Relaxed structures: RbMnF3

One point defect at a time was put into RbMnF3: Mn vacancy; Rb vacancy; H interstitial. The perfect cell has 30 atoms. Its lattice was held, and the atoms relaxed.

RbMnF3 (Pm-3m), spin-polarized, relaxed in PBE (Quantum ESPRESSO):
{"group": "Pm-3m", "cell": {"a": 4.287}, "sites": [["F", "3c", 0, 0.5, 0.5], ["Mn", "1b", 0.5, 0.5, 0.5], ["Rb", "1a", 0, 0, 0]]}

A neutral Mn vacancy in RbMnF3 (Pm-3m), 30-atom cell, spin-polarized, relaxed in PBE (Quantum ESPRESSO):
{"group": "I4/mmm", "cell": {"a": 6.063, "c": 25.723}, "sites": [["F", "4e", 0, 0, 0.0969], ["F", "4e", 0, 0, 0.2468], ["F", "4e", 0, 0, 0.412], ["F", "8h", 0.2158, 0.2158, 0.5], ["F", "16m", 0.2485, 0.2485, 0.1711], ["Mn", "2b", 0, 0, 0.5], ["Mn", "4e", 0, 0, 0.1696], ["Mn", "4e", 0, 0, 0.3325], ["Rb", "4d", 0, 0.5, 0.25], ["Rb", "8g", 0, 0.5, 0.0785]]}

A neutral Rb vacancy in RbMnF3 (Pm-3m), 30-atom cell, spin-polarized, relaxed in PBE (Quantum ESPRESSO):
{"group": "I-4m2", "cell": {"a": 6.063, "c": 25.723}, "sites": [["F", "4f", 0, 0.5, 0], ["F", "4f", 0, 0.5, 0.165], ["F", "4f", 0, 0.5, 0.665], ["F", "8h", 0.2499, 0.2501, 0.25], ["F", "16j", 0.2437, 0.2439, 0.9153], ["Mn", "2c", 0, 0.5, 0.25], ["Mn", "2d", 0, 0.5, 0.75], ["Mn", "4f", 0, 0.5, 0.0803], ["Mn", "4f", 0, 0.5, 0.5803], ["Rb", "2a", 0, 0, 0], ["Rb", "4e", 0, 0, 0.1654], ["Rb", "4e", 0, 0, 0.3382]]}

A neutral H interstitial in RbMnF3 (Pm-3m), 30-atom cell, spin-polarized, relaxed in PBE (Quantum ESPRESSO):
31
Lattice="4.2872 0 4.2872 4.2872 0 -4.2872 -4.2872 12.8616 0" pbc="T T T"
Mn 2.144 2.101 -2.216
F 2.144 4.293 -2.237
Mn 2.144 6.441 -2.169
F 2.144 8.581 -2.223
F 0.014 10.718 -2.248
Mn 2.144 10.718 -2.249
F 4.11 2.121 -2.124
H 2.144 1.254 -0.937
Rb 0.001 8.579 -0.065
Rb 4.286 8.579 -0.065
F 2.144 10.61 -0.142
F -2.144 10.779 -0.108
Rb 0.009 12.8 -0.099
F 6.431 2.173 -0.011
Rb 0.003 4.388 0.014
Rb 4.284 4.388 0.014
F 2.144 6.436 -0.015
F -2.144 6.544 -0.005
F 2.144 2.727 0.331
F 2.144 12.728 1.672
F -0.014 10.718 2.039
Mn 2.144 10.691 2.013
F 2.144 0.076 2.076
F -0.003 6.463 2.127
Mn 2.144 6.458 2.145
F 4.29 6.463 2.127
F 2.144 8.588 2.088
F 4.464 2.121 2.164
Mn 2.144 2.22 2.224
F 2.144 4.373 2.411
Rb -0.009 12.8 4.188
